Relaxed structures: Ag2ZnCl4

The amount of Se in Ag2ZnCl4 was varied, by putting it in place of one Cl atom in cells of 56, 35 and 14 atoms. In each cell the atoms and the lattice relaxed.

Ag2ZnCl4 (I-4), relaxed in PBEsol (our DFT code):
{"group": "I-4", "cell": {"a": 5.598, "c": 11.108}, "sites": [["Ag", "2a", 0, 0, 0], ["Ag", "2d", 0, 0.5, 0.75], ["Cl", "8g", 0.2114, 0.245, 0.3773], ["Zn", "2b", 0, 0, 0.5]]}

Ag2ZnCl4 (I-4), relaxed in HSE06 (our DFT code):
{"group": "I-4", "cell": {"a": 5.764, "c": 11.801}, "sites": [["Ag", "2a", 0, 0, 0], ["Ag", "2d", 0, 0.5, 0.75], ["Cl", "8g", 0.2209, 0.23, 0.3843], ["Zn", "2b", 0, 0, 0.5]]}

Ag2ZnCl4 (I-4), relaxed in B1WC (VASP):
{"group": "I-4", "cell": {"a": 5.615, "c": 11.282}, "sites": [["Ag", "2a", 0, 0, 0], ["Ag", "2d", 0, 0.5, 0.75], ["Cl", "8g", 0.2142, 0.2409, 0.3794], ["Zn", "2b", 0, 0, 0.5]]}

Se substituting for Cl in Ag2ZnCl4 (I-4), 3.12% Se, spin-polarized, relaxed in r2SCAN (our DFT code):
56
Lattice="0.0317 11.6273 0.0172 11.0845 0.0303 0.038 5.519 5.8128 -11.0387" pbc="T T T"
Zn 8.351 14.57 -10.974
Ag 5.525 5.822 -10.911
Ag 5.568 11.721 -10.86
Zn 13.859 14.611 -10.876
Cl 9.713 7.474 -9.764
Cl 7.059 9.891 -9.758
Cl 12.418 9.988 -9.686
Cl 9.768 13.35 -9.67
Cl 15.173 7.603 -9.615
Cl 6.988 15.735 -9.583
Cl 15.233 13.429 -9.497
Cl 12.483 15.825 -9.54
Ag 8.399 11.589 -8.378
Ag 8.386 5.882 -8.283
Ag 13.733 11.671 -8.283
Ag 14.027 5.779 -8.215
Cl 12.099 7.053 -6.93
Cl 6.64 7.288 -6.949
Cl 4.329 10.205 -6.903
Cl 10.1 10.275 -6.914
Cl 6.776 12.902 -6.798
Cl 4.497 4.415 -6.732
Cl 12.346 13.171 -6.691
Cl 9.631 4.317 -6.618
Ag 8.429 8.703 -5.766
Ag 13.591 8.749 -5.707
Zn 5.582 11.448 -5.489
Zn 11.084 11.734 -5.455
Zn 11.003 5.726 -5.442
Zn 5.625 5.941 -5.389
Ag 2.951 2.908 -5.307
Ag 7.702 3.079 -5.27
Cl 4.032 7.155 -4.265
Cl 6.958 10.228 -4.182
Cl 9.58 12.859 -4.206
Cl 12.398 4.579 -4.078
Cl 9.754 7.124 -4.138
Cl 12.44 10.472 -4.122
Cl 4.263 12.644 -4.028
Se 7.089 4.989 -3.755
Ag 5.628 2.992 -3.379
Ag 10.915 2.83 -2.804
Ag 5.498 8.601 -2.736
Ag 11.136 8.764 -2.672
Cl 4.026 4.137 -1.566
Cl 1.561 1.446 -1.403
Cl 7.168 1.639 -1.42
Cl 1.688 7.32 -1.282
Cl 3.964 10.158 -1.314
Cl 9.601 4.384 -1.2
Cl 7.183 7.389 -1.188
Cl 9.501 10.177 -1.224
Zn 2.826 2.818 -0.123
Ag 5.409 5.76 -0.139
Ag 5.74 11.623 -0.116
Zn 8.295 2.973 0.018

Se substituting for Cl in Ag2ZnCl4 (I-4), 3.12% Se, spin-polarized, relaxed in PBEsol (our DFT code):
56
Lattice="-0.0039 11.3846 -0.007 10.9264 -0.0038 0.018 5.4428 5.6979 -11.1015" pbc="T T T"
Zn 8.192 14.27 -11.081
Ag 5.444 5.711 -10.989
Ag 5.484 11.466 -10.994
Zn 13.65 14.265 -11.005
Cl 9.557 7.281 -9.805
Cl 6.945 9.721 -9.841
Cl 12.241 9.783 -9.755
Cl 9.58 13.034 -9.775
Cl 14.951 7.386 -9.705
Cl 6.848 15.438 -9.686
Cl 12.299 15.485 -9.661
Cl 14.997 13.062 -9.632
Ag 8.256 11.348 -8.423
Ag 13.804 5.649 -8.271
Ag 8.212 5.772 -8.312
Ag 13.536 11.408 -8.33
Cl 11.947 6.897 -6.967
Cl 6.547 7.163 -6.98
Cl 4.225 9.975 -6.951
Cl 9.896 10.037 -6.979
Cl 6.676 12.636 -6.856
Cl 4.403 4.346 -6.787
Cl 12.192 12.878 -6.762
Cl 9.448 4.207 -6.709
Ag 8.294 8.527 -5.764
Ag 13.433 8.507 -5.707
Zn 10.834 5.565 -5.508
Zn 5.475 11.207 -5.54
Zn 10.905 11.476 -5.528
Zn 5.57 5.804 -5.408
Ag 2.959 2.875 -5.325
Ag 7.575 3.02 -5.318
Cl 3.981 7.006 -4.264
Cl 9.424 12.606 -4.274
Cl 9.583 6.947 -4.196
Cl 6.837 10.005 -4.215
Cl 12.236 10.191 -4.2
Cl 12.211 4.415 -4.14
Cl 4.148 12.386 -4.079
Se 7.029 4.879 -3.774
Ag 5.529 2.943 -3.421
Ag 10.774 2.737 -2.811
Ag 5.399 8.449 -2.759
Ag 10.942 8.553 -2.754
Cl 3.998 4.043 -1.569
Cl 1.52 1.404 -1.411
Cl 7.009 1.566 -1.443
Cl 9.451 4.249 -1.256
Cl 1.601 7.17 -1.346
Cl 7.025 7.194 -1.261
Cl 9.368 9.927 -1.293
Cl 3.9 9.954 -1.347
Zn 2.79 2.754 -0.122
Ag 5.338 5.616 -0.124
Ag 5.616 11.374 -0.1
Zn 8.154 2.866 -0.007

Se substituting for Cl in Ag2ZnCl4 (I-4), 3.12% Se, spin-polarized, relaxed in HSE06 (our DFT code):
56
Lattice="-0.0026 11.6855 -0.001 11.3476 -0.003 0.0387 5.634 5.8436 -11.6995" pbc="T T T"
Ag 5.668 5.858 -11.659
Zn 8.487 14.62 -11.689
Zn 14.131 8.73 -11.644
Zn 14.151 14.614 -11.637
Cl 7.31 10.086 -10.467
Cl 9.837 13.31 -10.385
Cl 9.805 7.428 -10.348
Cl 15.454 7.464 -10.264
Cl 12.798 10.032 -10.314
Cl 15.474 13.302 -10.307
Cl 7.161 15.868 -10.304
Cl 12.848 15.888 -10.256
Ag 8.475 5.849 -8.755
Ag 8.533 11.699 -8.804
Ag 14.084 11.702 -8.774
Ag 14.259 5.755 -8.68
Cl 6.844 7.267 -7.263
Cl 12.474 7.041 -7.22
Cl 4.338 10.334 -7.236
Cl 10.123 10.352 -7.235
Cl 12.575 13.095 -7.16
Cl 4.49 4.497 -7.088
Cl 6.941 12.969 -7.136
Cl 9.764 4.45 -6.935
Ag 13.994 8.735 -5.935
Ag 8.515 8.758 -5.934
Ag 2.852 2.917 -5.79
Zn 11.242 5.771 -5.766
Zn 5.624 11.592 -5.844
Zn 11.277 11.748 -5.833
Zn 5.719 5.933 -5.749
Ag 7.971 3.016 -5.504
Cl 4.229 7.215 -4.531
Cl 10.039 7.214 -4.451
Cl 6.964 10.332 -4.498
Cl 12.631 10.46 -4.499
Cl 9.902 12.986 -4.506
Cl 12.595 4.516 -4.427
Cl 4.365 12.908 -4.439
Se 7.231 4.993 -4.101
Ag 5.975 2.92 -3.333
Ag 11.267 2.819 -2.913
Ag 5.597 8.734 -2.928
Ag 11.383 8.838 -2.885
Cl 4.287 4.07 -1.522
Cl 1.598 1.545 -1.396
Cl 7.285 1.567 -1.364
Cl 1.614 7.445 -1.381
Cl 9.792 4.229 -1.276
Cl 7.232 7.469 -1.312
Cl 4.079 10.148 -1.344
Cl 9.769 10.128 -1.287
Zn 2.942 2.865 -0.098
Ag 5.645 5.768 -0.086
Ag 0.034 5.853 -0.031
Ag 5.749 11.657 -0.005

Se substituting for Cl in Ag2ZnCl4 (I-4), 5% Se, spin-polarized, relaxed in r2SCAN (our DFT code):
35
Lattice="2.6306 8.9514 -5.4165 7.9803 -2.9674 -5.3501 -2.8212 -8.9748 -5.5489" pbc="T T T"
Ag 5.411 -3.195 -13.651
Cl 3.816 -1.632 -12.178
Cl 6.69 1.425 -12.007
Cl 6.761 -4.503 -11.93
Zn 2.418 -2.964 -10.97
Ag 4.871 -6.031 -10.793
Zn 7.892 2.953 -10.841
Ag 4.932 -0.035 -10.522
Cl 1.085 -1.635 -9.686
Cl 3.791 -10.177 -9.622
Cl 6.675 4.401 -9.613
Cl 3.77 -4.098 -9.503
Cl 9.35 1.852 -9.475
Cl 6.47 -7.696 -9.429
Cl 6.562 -1.684 -9.365
Cl 3.912 1.964 -9.313
Ag 2.669 -0.093 -8.417
Ag 2.812 -6.171 -8.341
Ag 8.278 -0.124 -8.271
Cl 6.416 -4.717 -6.957
Cl 0.936 1.33 -6.905
Cl 1.149 -4.641 -6.781
Cl 6.496 1.298 -6.8
Cl 4.139 4.612 -6.798
Cl -1.165 -7.44 -6.699
Cl 3.961 -1.488 -6.644
Ag 2.432 2.988 -5.699
Ag 7.706 -3.015 -5.553
Zn -0.093 -5.945 -5.392
Zn 5.233 -0.023 -5.442
Ag 2.093 -2.835 -5.265
Zn -0.014 -0.024 -5.312
Cl 3.984 1.417 -4.191
Se 1.532 -0.933 -3.723
Ag 0.063 -2.916 -3.332

Se substituting for Cl in Ag2ZnCl4 (I-4), 5% Se, spin-polarized, relaxed in PBEsol (our DFT code):
35
Lattice="2.6591 8.6628 -5.5255 8.0657 -2.8867 -5.4829 -2.7298 -8.6533 -5.5483" pbc="T T T"
Ag 5.437 -3.093 -13.819
Cl 3.929 -1.551 -12.392
Cl 6.883 1.456 -12.416
Cl 6.96 -4.303 -12.221
Zn 2.613 -2.882 -11.115
Zn 8.073 2.881 -11.11
Ag 5.329 -5.83 -10.982
Ag 5.331 0.034 -10.992
Cl 6.76 4.209 -9.853
Cl 1.29 -1.62 -9.768
Cl 3.947 -9.925 -9.706
Cl 3.946 -4.089 -9.714
Cl 9.401 1.681 -9.712
Cl 6.613 -1.638 -9.586
Cl 3.977 1.655 -9.583
Ag 2.713 -5.819 -8.368
Ag 8.071 0.018 -8.369
Ag 2.592 -0.034 -8.268
Cl 6.637 -4.523 -7.052
Cl 4.189 4.439 -6.97
Cl 0.991 1.422 -6.91
Cl -1.218 -7.093 -6.833
Cl 1.213 -4.438 -6.775
Cl 6.499 1.336 -6.808
Cl 3.995 -1.476 -6.705
Ag 2.653 2.901 -5.727
Ag 7.958 -2.948 -5.577
Zn 5.303 -0.066 -5.486
Zn -0.012 -5.81 -5.435
Ag 2.159 -2.685 -5.265
Zn 0.058 0.023 -5.344
Cl 3.997 1.297 -4.206
Cl -1.385 -4.611 -4.06
Se 1.584 -0.829 -3.73
Ag 0.111 -2.774 -3.355

Se substituting for Cl in Ag2ZnCl4 (I-4), 12.5% Se, spin-polarized, relaxed in r2SCAN (our DFT code) (doubtful):
14
Lattice="-2.9602 2.5619 5.378 2.8009 -3.0438 5.5361 5.8134 5.6635 -0.3041" pbc="T T T"
Ag 2.868 0.244 2.853
Cl 4.32 4.114 3.891
Cl 0.884 1.221 4.107
Ag 2.949 2.367 5.138
Ag -2.764 2.395 5.184
Zn 5.735 5.317 5.23
Zn -0.046 5.309 5.295
Cl 1.359 4.095 6.563
Cl 4.358 6.594 6.558
Se 1.526 -1.587 6.771
Cl 4.301 0.896 6.795
Ag 5.727 2.843 7.898
Cl 1.483 1.044 9.378
Cl 3.838 3.74 9.446

Se substituting for Cl in Ag2ZnCl4 (I-4), 12.5% Se, spin-polarized, relaxed in PBEsol (our DFT code) (doubtful: the cells may differ in a second way, such as a distortion that only some of them made, so their differences needn't come from the stated change):
14
Lattice="-2.8925 2.4838 5.3356 2.7636 -2.9723 5.5173 5.7489 5.5566 -0.2953" pbc="T T T"
Zn 2.856 2.674 -0.059
Ag 2.853 0.248 2.822
Cl 4.292 4.019 3.88
Cl 0.903 1.183 4.077
Ag 2.944 7.842 4.814
Ag 2.937 2.28 5.046
Zn 5.721 5.174 5.241
Cl 1.393 3.98 6.525
Cl 4.326 6.507 6.488
Se 1.6 -1.518 6.812
Cl 4.265 0.963 6.778
Ag 5.722 2.824 7.899
Cl 1.43 0.984 9.362
Cl 3.782 3.628 9.351

Se substituting for Cl in Ag2ZnCl4 (I-4), 12.5% Se, spin-polarized, relaxed in HSE06 (our DFT code) (doubtful: the cells may differ in a second way, such as a distortion that only some of them made, so their differences needn't come from the stated change):
14
Lattice="-3.057 2.8215 5.9595 2.828 -3.0201 5.9409 5.7576 5.709 -0.2204" pbc="T T T"
Ag 0.092 0.109 0.044
Ag 2.868 -0.017 2.967
Cl 4.267 4.28 4.406
Cl 1.145 1.204 4.492
Zn 5.658 5.588 5.692
Ag 2.732 2.783 5.885
Zn -0.164 5.657 5.871
Se 6.981 4.133 7.107
Cl 4.316 1.078 7.166
Cl -1.418 1.221 7.232
Cl 1.125 4.358 7.247
Ag 5.592 2.799 8.772
Cl 1.433 1.333 10.376
Cl 3.958 3.947 10.452

Se substituting for Cl in Ag2ZnCl4 (I-4), 12.5% Se, spin-polarized, relaxed in B1WC (VASP) (doubtful: the cells may differ in a second way, such as a distortion that only some of them made, so their differences needn't come from the stated change):
14
Lattice="-2.9376 2.5651 5.3973 2.7773 -3.001 5.5325 5.7063 5.5606 -0.2872" pbc="T T T"
Ag 2.824 0.164 2.84
Cl 4.228 4.035 3.902
Cl 0.906 1.208 4.076
Ag 2.85 2.389 5.211
Zn 5.634 5.245 5.221
Ag -2.739 2.457 5.27
Zn -0.075 5.28 5.314
Cl 4.265 6.507 6.547
Cl 1.289 4.053 6.6
Se 1.489 -1.55 6.796
Cl 4.221 0.907 6.765
Ag 5.63 2.755 7.946
Cl 1.46 1.049 9.391
Cl 3.822 3.723 9.481
